Relaxed structures from a DFT study of Na on Ge's site in GeO2 (P42/mnm)

They can include metastable forms and reference structures, such as a clean host or a free molecule. Learned potentials proposed many of the starting structures, and made any amorphous part.

A periodic cell (Ge31NaO64, charge -2, net moment 1 μB), relaxed in HSE06:
96
Lattice="0 8.8233 -5.7402 8.8233 0 -5.7402 -8.8233 0 -5.7402" pbc="T T T"
O 0.921 7.905 -15.608
O -1.368 7.458 -14.35
O 0.849 3.568 -12.924
O -0.855 5.272 -12.915
Ge -2.205 6.622 -12.922
Ge 2.206 6.623 -12.917
O -3.555 7.97 -12.914
O 0.856 7.971 -12.896
O 5.26 7.98 -12.923
O -1.357 3.063 -11.485
Ge -0.004 4.401 -11.485
O -3.059 5.765 -11.484
O 1.357 5.758 -11.483
O -5.764 7.471 -11.484
O -1.356 7.47 -11.484
O 3.069 7.473 -11.484
Ge -4.425 8.822 -11.484
Ge 2.218 2.221 -10.072
O -3.555 3.559 -10.052
O -5.265 5.272 -10.052
O -0.854 5.272 -10.054
Ge 6.608 6.611 -10.071
O -3.555 7.969 -10.053
O 0.857 7.971 -10.072
Ge -2.181 2.187 -10.027
O 0.846 3.567 -10.044
O 5.269 3.559 -10.041
O 3.559 5.273 -10.042
Ge -6.637 6.643 -10.028
Ge -2.204 6.621 -10.046
Ge 2.206 6.623 -10.05
O 5.26 7.98 -10.045
O -0.918 0.926 -9.868
Ge 0 0.005 -8.634
O -3.109 1.384 -8.588
O 1.372 1.372 -8.611
O 5.714 1.382 -8.639
O -5.758 3.068 -8.611
O -1.38 3.117 -8.588
O 3.064 3.069 -8.617
O 7.446 3.116 -8.639
Ge -4.41 4.416 -8.614
Ge 0.001 4.415 -8.614
Ge 4.413 4.416 -8.614
O -7.441 5.716 -8.589
O 1.383 5.714 -8.639
O -3.061 5.762 -8.611
O 5.761 5.763 -8.616
O -5.712 7.448 -8.589
O 3.112 7.449 -8.639
O -1.369 7.459 -8.618
O 0.92 7.904 -7.36
O -5.257 0.851 -7.184
O -0.853 0.86 -7.156
O 3.558 0.862 -7.175
Ge -6.604 2.221 -7.156
Ge -2.203 2.208 -7.177
Ge 2.207 2.21 -7.182
Ge 6.639 2.189 -7.201
O -3.555 3.559 -7.186
O 0.858 3.558 -7.174
O 5.268 3.559 -7.176
O -5.265 5.272 -7.186
O -0.843 5.264 -7.183
O 3.558 5.272 -7.176
Ge -2.215 6.61 -7.157
Ge 2.185 6.643 -7.201
Ge 0.001 0.004 -5.744
Ge 4.428 0.009 -5.744
O -7.375 1.45 -5.745
O -3.066 1.358 -5.743
O 1.36 1.361 -5.744
O 5.767 1.361 -5.745
O -5.707 3.12 -5.744
O -1.354 3.073 -5.743
O 3.062 3.066 -5.743
Ge -4.41 4.416 -5.744
Ge 0.007 4.43 -5.744
Ge 4.413 4.416 -5.744
O -3.111 5.712 -5.744
O 1.36 5.767 -5.744
O -1.446 7.382 -5.744
O -5.257 0.852 -4.304
O -0.853 0.86 -4.332
O 3.557 0.862 -4.314
Ge -2.203 2.208 -4.31
Ge 2.207 2.209 -4.305
O 0.858 3.559 -4.313
O -0.845 5.263 -4.304
Ge -4.41 0.004 -2.874
Ge 0.002 0.003 -2.854
Ge 4.414 0.004 -2.874
O 1.371 1.372 -2.876
Ge 0.002 4.416 -2.874
O -0.919 0.925 -1.62
Na 0.002 0.004 -0.003

A periodic cell (Ge31NaO64, charge -2, net moment 1 μB), relaxed in HSE06:
96
Lattice="0 8.8233 -5.7402 8.8233 0 -5.7402 -8.8233 0 -5.7402" pbc="T T T"
O 0.922 7.903 -15.613
O -1.375 7.447 -14.341
O 0.843 3.563 -12.922
O -0.856 5.266 -12.91
Ge -2.204 6.612 -12.922
Ge 2.2 6.623 -12.912
O -3.561 7.96 -12.91
O 0.856 7.968 -12.904
O 5.261 7.981 -12.921
Na -0.021 0.022 -11.471
O -1.361 3.063 -11.481
O 3.11 3.124 -11.475
Ge -4.386 4.387 -11.464
Ge -0.011 4.391 -11.479
Ge 4.398 4.426 -11.484
O 5.7 5.715 -11.475
O -3.058 5.755 -11.48
O 1.347 5.761 -11.473
O -5.77 7.465 -11.494
O -1.357 7.467 -11.484
O 3.062 7.476 -11.473
Ge 2.206 2.203 -10.068
O 5.26 3.564 -10.051
O -5.269 5.268 -10.054
Ge 6.621 6.618 -10.068
O -3.547 7.966 -10.051
O 0.834 7.989 -10.062
Ge -2.164 2.164 -10.023
O -3.55 3.55 -10.035
O 0.849 3.574 -10.035
O -0.853 5.273 -10.046
O 3.547 5.277 -10.024
Ge -2.199 6.617 -10.046
Ge 2.193 6.629 -10.047
Ge -6.659 6.66 -10.011
O 5.25 7.974 -10.034
O -0.926 0.925 -9.858
Ge -0.001 0.001 -8.664
Ge -4.401 0.013 -8.606
O -3.121 1.39 -8.579
O 1.376 1.376 -8.601
O 5.706 1.387 -8.646
O -5.77 3.059 -8.608
O -1.389 3.12 -8.58
O 3.072 3.064 -8.617
O 7.437 3.116 -8.646
Ge -4.416 4.417 -8.611
Ge -0.012 4.401 -8.607
Ge 4.429 4.394 -8.619
O -7.439 5.704 -8.58
O 1.366 5.742 -8.61
O -3.059 5.771 -8.608
O 5.759 5.752 -8.616
O -5.703 7.439 -8.579
O -1.339 7.456 -8.609
O 3.079 7.46 -8.609
O 0.932 7.899 -7.38
O -5.263 0.844 -7.181
O -0.858 0.858 -7.164
O 3.557 0.856 -7.17
Ge -2.209 2.209 -7.178
Ge 2.212 2.204 -7.182
Ge 6.649 2.175 -7.199
O 5.277 3.547 -7.173
O -3.565 3.566 -7.183
O 0.864 3.562 -7.17
O 3.586 5.237 -7.168
O -5.274 5.274 -7.183
O -0.844 5.263 -7.182
Ge 2.281 6.541 -7.179
Ge -6.609 2.228 -7.145
Ge -2.227 6.609 -7.146
Ge -0.001 0.001 -5.772
O -7.363 1.445 -5.751
O 1.356 5.772 -5.754
O -1.442 7.363 -5.752
Ge -4.422 0 -5.742
Ge 4.432 0.011 -5.739
O -3.08 1.365 -5.747
O 1.357 1.357 -5.743
O 5.76 1.361 -5.74
O -1.364 3.079 -5.747
O 3.068 3.057 -5.74
Ge 0 4.422 -5.742
O -0.883 0.883 -4.377
O -5.258 0.838 -4.304
O 3.55 0.853 -4.305
Ge -2.229 2.229 -4.317
Ge 2.207 2.199 -4.305
O 0.858 3.548 -4.311
O -0.838 5.258 -4.304
Ge -4.413 0.001 -2.871
Ge -0.087 0.086 -2.92
O 1.367 1.339 -2.868
Ge 0 4.413 -2.871
O -0.923 0.922 -1.625

A periodic cell (Ge31NaO64, charge -1, net moment 2 μB), relaxed in HSE06:
96
Lattice="0 8.8233 -5.7402 8.8233 0 -5.7402 -8.8233 0 -5.7402" pbc="T T T"
O 0.921 7.904 -15.614
O -1.367 7.484 -14.357
Ge 0.084 8.741 -14.313
O 0.837 3.564 -12.917
O -0.857 5.273 -12.91
Ge -2.204 6.619 -12.922
Ge 2.225 6.598 -12.906
O 0.881 7.943 -12.86
O -3.558 7.963 -12.917
O 5.26 7.987 -12.917
O -1.351 3.049 -11.467
Ge -0.001 4.405 -11.477
O -3.065 5.761 -11.482
O 1.359 5.756 -11.467
O -5.775 7.472 -11.496
O -1.359 7.466 -11.482
O 3.068 7.465 -11.467
Ge 2.226 2.212 -10.069
O -5.275 5.275 -10.055
Ge 6.612 6.597 -10.07
O -3.551 7.969 -10.054
O 0.834 7.989 -10.056
Ge -2.279 2.28 -10.044
O -3.58 3.58 -10.042
O 0.852 3.57 -10.036
O 5.267 3.556 -10.049
O -0.862 5.267 -10.047
O 3.556 5.269 -10.023
Ge -2.205 6.62 -10.041
Ge 2.199 6.625 -10.039
Ge -6.651 6.652 -10.015
O 5.254 7.972 -10.036
O -0.933 0.929 -9.837
O -3.082 1.367 -8.613
O 1.34 1.367 -8.617
O 5.706 1.387 -8.645
O -5.77 3.07 -8.609
O -1.368 3.084 -8.613
O 3.068 3.055 -8.615
O 7.438 3.117 -8.645
Ge -4.435 4.435 -8.601
Ge -0.001 4.413 -8.611
Ge 4.434 4.39 -8.622
O -7.439 5.708 -8.579
O 1.366 5.742 -8.61
O -3.069 5.77 -8.609
O 5.769 5.756 -8.615
O -5.707 7.439 -8.579
O -1.341 7.458 -8.607
O 3.081 7.458 -8.61
O 0.931 7.896 -7.386
O -0.835 0.836 -7.168
O -5.255 0.854 -7.187
O 3.55 0.857 -7.169
Ge -6.613 2.228 -7.154
Ge -2.2 2.201 -7.184
Ge 2.204 2.205 -7.182
Ge 6.65 2.173 -7.208
O 5.274 3.55 -7.169
O -3.557 3.557 -7.201
O 0.861 3.558 -7.176
O 3.578 5.245 -7.181
O -5.269 5.269 -7.174
O -0.853 5.256 -7.188
Ge 2.278 6.545 -7.179
Ge -2.228 6.613 -7.154
O -3.069 1.36 -5.757
O -1.36 3.07 -5.757
O 1.35 5.776 -5.756
Ge -4.42 0 -5.747
Ge -0.001 0.001 -5.742
Ge 4.419 0.002 -5.737
O 1.358 1.359 -5.742
O 5.774 1.353 -5.727
O -7.373 1.453 -5.741
O -5.707 3.118 -5.741
O 3.063 3.064 -5.742
Ge -4.412 4.413 -5.742
Ge 0 4.421 -5.747
Ge 4.411 4.413 -5.742
O -3.118 5.707 -5.742
O -1.452 7.373 -5.742
O -0.883 0.883 -4.363
O -5.261 0.839 -4.306
O 3.557 0.862 -4.307
Ge -2.227 2.227 -4.319
Ge 2.203 2.206 -4.301
O 0.855 3.552 -4.314
O -0.838 5.261 -4.306
Ge -4.412 0.001 -2.872
Ge 4.411 0.001 -2.871
Ge -0.085 0.085 -2.911
O 1.365 1.341 -2.866
Ge -0.001 4.413 -2.871
O -0.922 0.921 -1.61
Na -0.001 0.001 -0.002

A periodic cell (Ge31NaO64, charge -2, net moment 1 μB), relaxed in DD-RSH-CAM:
96
Lattice="0 8.8233 -5.7402 8.8233 0 -5.7402 -8.8233 0 -5.7402" pbc="T T T"
O 0.923 7.905 -15.586
Ge 0.013 4.428 -14.348
O -1.383 7.449 -14.343
Ge 4.401 8.816 -14.347
O 0.842 3.567 -12.924
O -0.862 5.263 -12.911
Ge -2.212 6.625 -12.925
Ge 2.211 6.618 -12.919
O -3.564 7.973 -12.91
O 0.853 7.975 -12.902
O 5.261 7.987 -12.924
O -1.359 3.054 -11.496
Ge -4.439 4.444 -11.462
Ge -0.001 4.407 -11.485
O -3.065 5.774 -11.481
O 1.369 5.751 -11.49
O -5.77 7.474 -11.482
O -1.363 7.467 -11.485
O 3.077 7.46 -11.49
Na -8.791 8.797 -11.474
Ge -4.433 8.817 -11.48
Ge 2.21 2.217 -10.066
O -3.561 3.566 -10.054
O -0.855 5.275 -10.055
Ge 2.233 6.596 -10.061
Ge 6.612 6.619 -10.066
O 0.88 7.948 -10.121
Ge -2.159 2.165 -10.015
O 0.836 3.574 -10.047
O 5.272 3.556 -10.025
O -5.271 5.277 -10.038
O 3.564 5.265 -10.049
Ge -2.206 6.629 -10.045
Ge -6.663 6.668 -10.025
O -3.555 7.976 -10.047
O 5.255 7.992 -10.047
O -0.916 0.923 -9.868
Ge -0.001 0.006 -8.659
Ge 0.092 8.737 -8.674
O -3.112 1.389 -8.584
O 1.38 1.388 -8.602
O 5.744 1.374 -8.611
O -5.765 3.057 -8.61
O -1.384 3.118 -8.584
O 3.065 3.078 -8.617
O 7.455 3.084 -8.611
Ge -4.407 4.412 -8.614
Ge 0.001 4.415 -8.614
Ge 4.394 4.435 -8.622
O -7.433 5.715 -8.582
O 1.39 5.715 -8.649
O -3.051 5.771 -8.61
O 5.752 5.763 -8.617
O -5.71 7.439 -8.582
O 3.113 7.44 -8.649
O -1.368 7.484 -8.614
O 0.925 7.902 -7.383
O -5.253 0.847 -7.184
O -0.852 0.858 -7.164
O 3.566 0.868 -7.171
Ge -6.589 2.222 -7.153
Ge -2.202 2.208 -7.174
Ge 2.204 2.218 -7.184
Ge 6.532 2.297 -7.181
O -3.552 3.557 -7.188
O 0.855 3.569 -7.17
O 5.235 3.593 -7.168
O -5.255 5.261 -7.19
O -0.841 5.259 -7.184
O 3.551 5.278 -7.174
Ge -2.216 6.595 -7.153
Ge 2.175 6.653 -7.202
Ge 0 0.006 -5.775
O 5.776 1.363 -5.756
O -7.363 1.478 -5.752
O -1.473 7.37 -5.752
Ge 4.422 0.006 -5.745
O -3.056 1.357 -5.733
O 1.362 1.368 -5.745
O -5.697 3.118 -5.738
O -1.351 3.062 -5.734
O 3.054 3.07 -5.741
Ge -4.398 4.404 -5.747
Ge 0.012 4.438 -5.739
O -3.112 5.702 -5.738
O 1.355 5.775 -5.742
O -0.828 0.833 -4.327
O -5.244 0.852 -4.296
O 3.555 0.861 -4.315
Ge -2.197 2.203 -4.305
Ge 2.2 2.211 -4.305
O 0.853 3.56 -4.307
O -0.847 5.25 -4.296
Ge 4.414 0.004 -2.874
O 1.345 1.372 -2.874
O -0.925 0.932 -1.646

A periodic cell (Ge31NaO64, charge -2, net moment 1 μB), relaxed in DD-RSH-CAM:
96
Lattice="0 8.8233 -5.7402 8.8233 0 -5.7402 -8.8233 0 -5.7402" pbc="T T T"
O 0.919 7.906 -15.601
O -1.379 7.442 -14.343
O 0.84 3.57 -12.921
O -0.855 5.26 -12.91
Ge -2.203 6.61 -12.926
Ge 2.201 6.623 -12.91
O -3.564 7.961 -12.909
O 0.853 7.971 -12.901
O 5.254 7.983 -12.921
Na -0.03 0.031 -11.469
O -1.354 3.053 -11.48
O 3.112 3.127 -11.478
Ge -4.383 4.383 -11.46
Ge -0.011 4.393 -11.478
Ge 4.397 4.426 -11.485
O 5.697 5.712 -11.478
O -3.053 5.758 -11.48
O 1.352 5.767 -11.47
O -5.772 7.464 -11.495
O -1.363 7.46 -11.484
O 3.056 7.471 -11.469
Ge 2.214 2.212 -10.063
O 5.26 3.564 -10.05
O -5.263 5.263 -10.053
Ge 6.612 6.61 -10.063
O -3.552 7.967 -10.054
O 0.825 7.998 -10.066
Ge -2.161 2.161 -10.022
O -3.552 3.553 -10.034
O 0.845 3.578 -10.033
O -0.853 5.267 -10.046
O 3.55 5.274 -10.023
Ge -2.199 6.616 -10.041
Ge 2.193 6.63 -10.04
Ge -6.664 6.664 -10.015
O 5.246 7.979 -10.034
O -0.925 0.924 -9.841
Ge 0.001 0 -8.656
Ge -4.402 0.013 -8.604
O -3.114 1.389 -8.579
O 1.381 1.38 -8.603
O 5.712 1.387 -8.648
O -5.771 3.059 -8.608
O -1.388 3.114 -8.579
O 3.074 3.066 -8.614
O 7.437 3.111 -8.648
Ge -4.417 4.417 -8.61
Ge -0.013 4.403 -8.604
Ge 4.431 4.392 -8.622
O -7.439 5.713 -8.581
O 1.372 5.742 -8.606
O 5.758 5.75 -8.614
O -3.059 5.771 -8.608
O -5.712 7.439 -8.581
O -1.344 7.459 -8.613
O 3.081 7.452 -8.606
O 0.928 7.899 -7.382
O -5.26 0.843 -7.18
O -0.853 0.853 -7.16
O 3.563 0.855 -7.17
Ge -6.606 2.233 -7.152
Ge -2.209 2.209 -7.178
Ge 2.213 2.203 -7.185
Ge 6.647 2.176 -7.2
O -3.568 3.568 -7.186
O 0.862 3.564 -7.169
O 5.273 3.551 -7.173
O 3.591 5.232 -7.167
O -5.272 5.272 -7.185
O -0.843 5.26 -7.181
Ge 2.294 6.529 -7.178
Ge -2.233 6.606 -7.152
Ge 0 0 -5.775
O 1.358 5.773 -5.756
Ge -4.421 0 -5.744
Ge 4.431 0.011 -5.738
O -3.076 1.369 -5.748
O 1.363 1.363 -5.744
O 5.77 1.354 -5.739
O -7.349 1.463 -5.748
O -1.369 3.076 -5.748
O 3.066 3.053 -5.74
Ge 0 4.421 -5.744
O -1.461 7.348 -5.749
O -0.88 0.879 -4.378
O -5.254 0.836 -4.305
O 3.557 0.853 -4.306
Ge -2.232 2.232 -4.32
Ge 2.207 2.199 -4.302
O 0.857 3.553 -4.314
O -0.836 5.254 -4.305
Ge -4.414 -0.001 -2.872
Ge -0.092 0.092 -2.929
O 1.365 1.345 -2.873
Ge 0.001 4.414 -2.872
O -0.928 0.928 -1.642

A periodic cell (Ge31NaO64, charge -1, net moment 2 μB), relaxed in DD-RSH-CAM:
96
Lattice="0 8.8233 -5.7402 8.8233 0 -5.7402 -8.8233 0 -5.7402" pbc="T T T"
O 0.922 7.902 -15.601
O -1.368 7.478 -14.355
Ge 0.092 8.732 -14.301
O 0.835 3.57 -12.917
O -0.854 5.269 -12.909
Ge -2.203 6.619 -12.922
Ge 2.228 6.596 -12.902
O 0.881 7.943 -12.854
O -3.559 7.967 -12.918
O 5.254 7.989 -12.917
O -1.357 3.049 -11.467
Ge -0.002 4.405 -11.476
O -3.062 5.763 -11.482
O 1.362 5.758 -11.465
O -5.776 7.468 -11.497
O -1.361 7.464 -11.482
O 3.065 7.462 -11.465
Ge 2.231 2.214 -10.071
O -5.271 5.271 -10.053
Ge 6.61 6.593 -10.071
O -3.556 7.971 -10.054
O 0.829 7.995 -10.054
Ge -2.288 2.289 -10.044
O -3.584 3.585 -10.043
O 0.846 3.571 -10.035
O 5.265 3.558 -10.047
O -0.858 5.266 -10.046
O 3.56 5.264 -10.021
Ge -2.206 6.622 -10.042
Ge 2.202 6.622 -10.039
Ge -6.65 6.651 -10.014
O 5.252 7.978 -10.035
O -0.931 0.93 -9.833
O -3.08 1.373 -8.613
O 1.346 1.368 -8.614
O 5.711 1.389 -8.647
O -5.773 3.066 -8.608
O -1.373 3.081 -8.613
O 3.064 3.053 -8.615
O 7.435 3.113 -8.647
Ge -4.435 4.435 -8.6
Ge -0.001 4.413 -8.612
Ge 4.434 4.391 -8.623
O -7.436 5.712 -8.577
O 1.372 5.744 -8.61
O -3.065 5.773 -8.608
O 5.771 5.76 -8.615
O -5.712 7.437 -8.577
O -1.348 7.457 -8.609
O 3.079 7.452 -8.61
O 0.929 7.896 -7.391
O -5.253 0.848 -7.188
O -0.83 0.831 -7.17
O 3.555 0.855 -7.169
Ge -6.611 2.232 -7.152
Ge -2.203 2.204 -7.184
Ge 2.205 2.203 -7.181
Ge 6.649 2.174 -7.209
O -3.562 3.562 -7.202
O 0.857 3.559 -7.177
O 5.27 3.554 -7.171
O 3.583 5.241 -7.18
O -5.266 5.267 -7.176
O -0.847 5.254 -7.188
Ge 2.287 6.537 -7.179
Ge -2.232 6.612 -7.152
O -3.067 1.363 -5.758
O -1.363 3.067 -5.759
O 1.356 5.777 -5.756
Ge -4.42 -0.001 -5.747
Ge -0.001 0.001 -5.742
Ge 4.419 0.003 -5.736
O 1.36 1.362 -5.742
O 5.775 1.358 -5.727
O -7.361 1.464 -5.741
O -5.704 3.121 -5.742
O 3.06 3.062 -5.742
Ge -4.412 4.413 -5.742
Ge 0.001 4.421 -5.747
Ge 4.411 4.413 -5.742
O -3.12 5.704 -5.742
O -1.463 7.362 -5.742
O -0.882 0.882 -4.369
O -5.255 0.836 -4.306
O 3.558 0.858 -4.306
Ge -2.229 2.23 -4.321
Ge 2.202 2.206 -4.302
O 0.853 3.556 -4.314
O -0.836 5.255 -4.306
Ge -4.412 0.001 -2.872
Ge 4.411 0.001 -2.872
Ge -0.093 0.093 -2.922
O 1.366 1.348 -2.869
Ge -0.001 4.413 -2.871
O -0.924 0.924 -1.622
Na 0 0.001 -0.002

A periodic cell (Ge31NaO64, charge -2, atomic moments summing to 0.9 μB), relaxed in HSE06:
96
Lattice="0 8.8233 -5.7402 8.8233 0 -5.7402 -8.8233 0 -5.7402" pbc="T T T"
O 0.922 7.904 -15.618
O -1.363 7.463 -14.35
O 0.851 3.563 -12.924
O -0.857 5.276 -12.914
Ge -2.204 6.622 -12.921
Ge 2.205 6.623 -12.917
O -3.551 7.968 -12.914
O 0.859 7.969 -12.899
O 5.264 7.977 -12.923
O -1.357 3.07 -11.485
Ge -0.003 4.401 -11.485
O -3.062 5.763 -11.484
O 1.354 5.756 -11.483
O -5.758 7.471 -11.485
O -1.353 7.474 -11.483
O 3.072 7.476 -11.484
Ge 2.217 2.22 -10.07
O -3.553 3.558 -10.051
O -5.267 5.274 -10.051
O -0.856 5.276 -10.054
Ge 6.609 6.612 -10.067
O -3.551 7.968 -10.053
O 0.859 7.968 -10.07
Ge -2.187 2.192 -10.028
O 0.849 3.563 -10.044
O 5.272 3.556 -10.042
O 3.556 5.276 -10.043
Ge -6.632 6.638 -10.029
Ge -2.204 6.622 -10.046
Ge 2.206 6.623 -10.05
O 5.264 7.977 -10.044
O -0.919 0.927 -9.879
Ge 0 0.005 -8.635
O -3.114 1.384 -8.59
O 1.368 1.368 -8.611
O 5.71 1.383 -8.637
O -5.756 3.071 -8.612
O -1.38 3.122 -8.59
O 3.067 3.071 -8.617
O 7.446 3.12 -8.637
Ge -4.41 4.416 -8.612
Ge 0.001 4.415 -8.614
Ge 4.413 4.416 -8.615
O -7.441 5.711 -8.59
O 1.383 5.71 -8.638
O -3.064 5.76 -8.612
O 5.759 5.76 -8.615
O -5.707 7.448 -8.59
O 3.116 7.449 -8.637
O -1.364 7.464 -8.617
O 0.921 7.903 -7.352
O -5.261 0.854 -7.184
O -0.856 0.863 -7.158
O 3.555 0.863 -7.174
Ge -6.604 2.22 -7.158
Ge -2.203 2.208 -7.177
Ge 2.207 2.209 -7.182
Ge 6.634 2.194 -7.2
O -3.552 3.556 -7.185
O 0.86 3.555 -7.174
O 5.269 3.558 -7.176
O -5.268 5.276 -7.185
O -0.846 5.269 -7.183
O 3.556 5.274 -7.176
Ge -2.214 6.611 -7.159
Ge 2.19 6.638 -7.199
Ge -4.424 -0.001 -5.744
Ge 0.002 0.004 -5.745
Ge 4.428 0.009 -5.744
O -7.383 1.44 -5.745
O -3.069 1.355 -5.743
O 1.357 1.358 -5.744
O 5.76 1.361 -5.745
O -5.71 3.118 -5.743
O -1.351 3.076 -5.743
O 3.065 3.068 -5.744
Ge -4.41 4.416 -5.744
Ge 0.006 4.43 -5.744
Ge 4.413 4.416 -5.744
O -3.109 5.715 -5.743
O 1.36 5.761 -5.744
O -1.437 7.39 -5.743
O -5.261 0.854 -4.304
O -0.855 0.862 -4.329
O 3.554 0.863 -4.314
Ge -2.203 2.208 -4.31
Ge 2.207 2.209 -4.306
O 0.86 3.555 -4.313
O -0.848 5.267 -4.304
Ge -4.41 0.004 -2.874
Ge 0.002 0.003 -2.855
Ge 4.414 0.004 -2.874
O 1.367 1.368 -2.876
Ge 0.002 4.416 -2.873
O -0.92 0.927 -1.612
Na 0.001 0.004 -0.006

A periodic cell (Ge31NaO64, charge -3), relaxed in HSE06:
96
Lattice="0 8.8233 -5.7402 8.8233 0 -5.7402 -8.8233 0 -5.7402" pbc="T T T"
O 0.921 7.899 -15.612
O -1.372 7.455 -14.342
O 0.844 3.561 -12.923
O -0.859 5.274 -12.911
Ge -2.206 6.619 -12.92
Ge 2.201 6.622 -12.916
O -3.552 7.965 -12.911
O 0.856 7.967 -12.898
O 5.262 7.979 -12.923
O -1.366 3.075 -11.482
Ge -0.009 4.391 -11.482
O -3.064 5.759 -11.481
O 1.351 5.75 -11.481
O -5.752 7.461 -11.482
O -1.356 7.47 -11.482
O 3.073 7.473 -11.482
Ge -4.433 8.816 -11.482
Ge 2.207 2.209 -10.071
O -0.859 5.273 -10.053
Ge 6.615 6.616 -10.07
O -3.552 7.965 -10.052
O 0.856 7.967 -10.066
Ge -2.173 2.173 -10.026
O -3.554 3.553 -10.049
O 0.844 3.561 -10.041
O 5.27 3.554 -10.041
O -5.271 5.272 -10.049
O 3.553 5.272 -10.041
Ge -2.206 6.619 -10.043
Ge 2.202 6.622 -10.048
Ge -6.651 6.652 -10.025
O 5.262 7.979 -10.04
O -0.924 0.926 -9.872
Ge -0.001 0.001 -8.658
O -3.125 1.387 -8.583
O 1.371 1.371 -8.603
O 5.697 1.387 -8.641
O -5.757 3.068 -8.607
O -1.388 3.127 -8.583
O 3.066 3.068 -8.616
O 7.436 3.127 -8.641
Ge -4.412 4.413 -8.612
Ge 0 4.413 -8.612
Ge 4.411 4.413 -8.611
O -7.437 5.698 -8.582
O 1.386 5.698 -8.641
O -3.067 5.757 -8.608
O 5.756 5.757 -8.615
O -5.699 7.439 -8.582
O 3.124 7.439 -8.641
O -1.371 7.455 -8.621
O 0.922 7.899 -7.352
O -5.263 0.847 -7.183
O -0.857 0.859 -7.158
O 3.551 0.86 -7.171
Ge -6.616 2.209 -7.153
Ge -2.203 2.203 -7.176
Ge 2.205 2.206 -7.18
Ge 6.651 2.173 -7.199
O -3.554 3.553 -7.183
O 0.858 3.551 -7.171
O 5.27 3.553 -7.174
O -5.271 5.272 -7.183
O -0.845 5.264 -7.183
O 3.552 5.272 -7.175
Ge -2.208 6.617 -7.154
Ge 2.172 6.652 -7.198
Ge 0 0.001 -5.741
Ge 4.432 0.01 -5.741
O -7.379 1.445 -5.742
O -3.074 1.352 -5.742
O 1.355 1.355 -5.742
O 5.75 1.365 -5.742
O -5.709 3.117 -5.742
O -1.352 3.075 -5.742
O 3.063 3.065 -5.741
Ge -4.412 4.413 -5.742
Ge 0.009 4.433 -5.741
Ge 4.411 4.413 -5.742
O -3.114 5.709 -5.742
O 1.365 5.75 -5.741
O -1.446 7.38 -5.742
O -5.263 0.847 -4.3
O -0.857 0.859 -4.326
O 3.551 0.86 -4.312
Ge -2.203 2.204 -4.308
Ge 2.205 2.206 -4.302
O 0.858 3.551 -4.312
O -0.845 5.265 -4.3
Ge -4.412 0.001 -2.872
Ge 4.411 0.001 -2.871
O 1.37 1.371 -2.88
Ge -0.001 4.413 -2.871
Ge -0.001 0.002 -2.825
O -0.924 0.925 -1.611
Na 0 0.001 -0.001

A periodic cell (Ge31NaO64, charge -2, atomic moments summing to 0.8 μB), relaxed in HSE06:
96
Lattice="0 8.8233 -5.7402 8.8233 0 -5.7402 -8.8233 0 -5.7402" pbc="T T T"
O 0.924 7.902 -15.623
O -1.37 7.452 -14.341
O 0.846 3.559 -12.922
O -0.857 5.27 -12.91
Ge -2.204 6.612 -12.922
Ge 2.2 6.623 -12.912
O -3.558 7.958 -12.91
O 0.859 7.965 -12.908
O 5.265 7.978 -12.921
Na -0.019 0.021 -11.471
O -1.362 3.07 -11.481
O 3.107 3.121 -11.474
Ge -4.387 4.387 -11.464
Ge -0.01 4.392 -11.479
Ge 4.398 4.426 -11.483
O 5.703 5.717 -11.474
O -3.06 5.754 -11.479
O 1.345 5.758 -11.474
O -5.765 7.467 -11.492
O -1.353 7.47 -11.484
O 3.065 7.479 -11.474
Ge 2.205 2.203 -10.065
O 5.264 3.56 -10.052
O -5.271 5.27 -10.054
Ge 6.622 6.619 -10.065
O -3.544 7.965 -10.051
O 0.837 7.985 -10.059
Ge -2.171 2.171 -10.025
O -3.548 3.549 -10.034
O 0.852 3.57 -10.035
O -0.854 5.277 -10.046
O 3.544 5.281 -10.025
Ge -2.198 6.618 -10.045
Ge 2.193 6.63 -10.047
Ge -6.652 6.653 -10.014
O 5.253 7.971 -10.035
O -0.928 0.926 -9.868
Ge 0 0.001 -8.664
Ge -4.402 0.012 -8.607
O -3.126 1.39 -8.582
O 1.371 1.371 -8.601
O 5.702 1.387 -8.645
O -5.766 3.062 -8.609
O -1.389 3.125 -8.582
O 3.074 3.066 -8.616
O 7.437 3.12 -8.645
Ge -4.417 4.417 -8.609
Ge -0.011 4.402 -8.607
Ge 4.429 4.395 -8.621
O -7.438 5.699 -8.582
O 1.363 5.739 -8.61
O -3.062 5.767 -8.609
O 5.757 5.75 -8.616
O -5.698 7.438 -8.581
O -1.334 7.458 -8.608
O 3.082 7.462 -8.609
O 0.934 7.898 -7.372
O -5.267 0.847 -7.181
O -0.861 0.861 -7.168
O 3.554 0.857 -7.17
Ge -2.209 2.209 -7.179
Ge 2.211 2.204 -7.182
Ge 6.643 2.18 -7.197
O 5.278 3.546 -7.173
O -3.562 3.563 -7.182
O 0.866 3.559 -7.17
O 3.586 5.237 -7.169
O -5.276 5.277 -7.183
O -0.847 5.266 -7.181
Ge 2.281 6.541 -7.178
Ge -6.609 2.226 -7.148
Ge -2.226 6.609 -7.148
Ge 0 0 -5.771
O -7.372 1.436 -5.75
O 1.354 5.767 -5.752
O -1.433 7.372 -5.751
Ge -4.421 0 -5.742
Ge 4.431 0.01 -5.739
O -3.082 1.361 -5.748
O 1.354 1.354 -5.744
O 5.753 1.362 -5.741
O -1.361 3.082 -5.748
O 3.07 3.06 -5.739
Ge -0.001 4.421 -5.742
O -0.885 0.885 -4.375
O -5.263 0.841 -4.303
O 3.547 0.854 -4.306
Ge -2.227 2.227 -4.317
Ge 2.206 2.198 -4.304
O 0.859 3.544 -4.311
O -0.841 5.262 -4.303
Ge -4.412 0.001 -2.871
Ge -0.084 0.083 -2.917
O 1.365 1.334 -2.867
Ge -0.001 4.413 -2.871
O -0.924 0.923 -1.613
